Computed properties of RuRhCo2 (C2/m)

The starting structure is that of Rh (Fm-3m), with 1/2 of the Rh replaced by Co and 1/4 of the Rh replaced by Ru in one ordered arrangement.

How was it computed?
PBE: plane-wave DFT (VASP), gave the structure
PET-OMat-S: machine-learned potential, relaxed for itself

Computing times, on virtual CPUs of a shared server
Method | k-points | One run
PBE (VASP) | 16×16×9 | 2.9 min on 12 CPUs
PET-OMat-S | n/a | under 1 s on 1 CPU
One run is the wall time to compute the 4-atom cell from scratch, at fixed geometry with those k-points, plus any analysis of its bands, orbitals and charges, which differs between methods.

The density of states is a broadened average over interpolated bands, and can be 20% or more from the value at the Fermi level itself. The Fermi velocity is from interpolated bands, which at times puts it 10 to 20% too low. Bulk RuRhCo2 was computed with parallel spins. At its relaxed geometry under PBE, one antiparallel start ends about 80 meV per magnetic atom higher, and no other order was tried.

Where are the atoms?
The crystal is monoclinic (C2/m). Its primitive cell in POSCAR format:
RuRhCo2
1.0
0.7461 -1.3117 4.1877
0.7461 1.3117 4.1877
-4.5609 0 0
Co Ru Rh
2 1 1
Direct
0.7486 0.7486 0.7432
0.2514 0.2514 0.2568
0 0 0.5
0.5 0.5 0

What does the calculation predict?
Formation energy (eV/atom): PBE gives 0.144, PET-OMat-S gives 0.139
Spin moment per atom (μB): PBE gives 0.75
Volume per atom (Å³): PBE gives 12.53, PET-OMat-S gives 12.51
Bulk modulus (GPa): PET-OMat-S gives 180
Density of states at E_F (states/eV per atom): PBE gives 1.53
Mean Fermi velocity (10⁵ m/s): PBE gives 3.0

It has no band gap in PBE, and the states at the Fermi level are mainly Co d and Ru d.

What is known of its stability?
At 0 K, PET-OMat-S finds no imaginary vibration in a supercell of 32 atoms. In PBE it is unstable against its elements.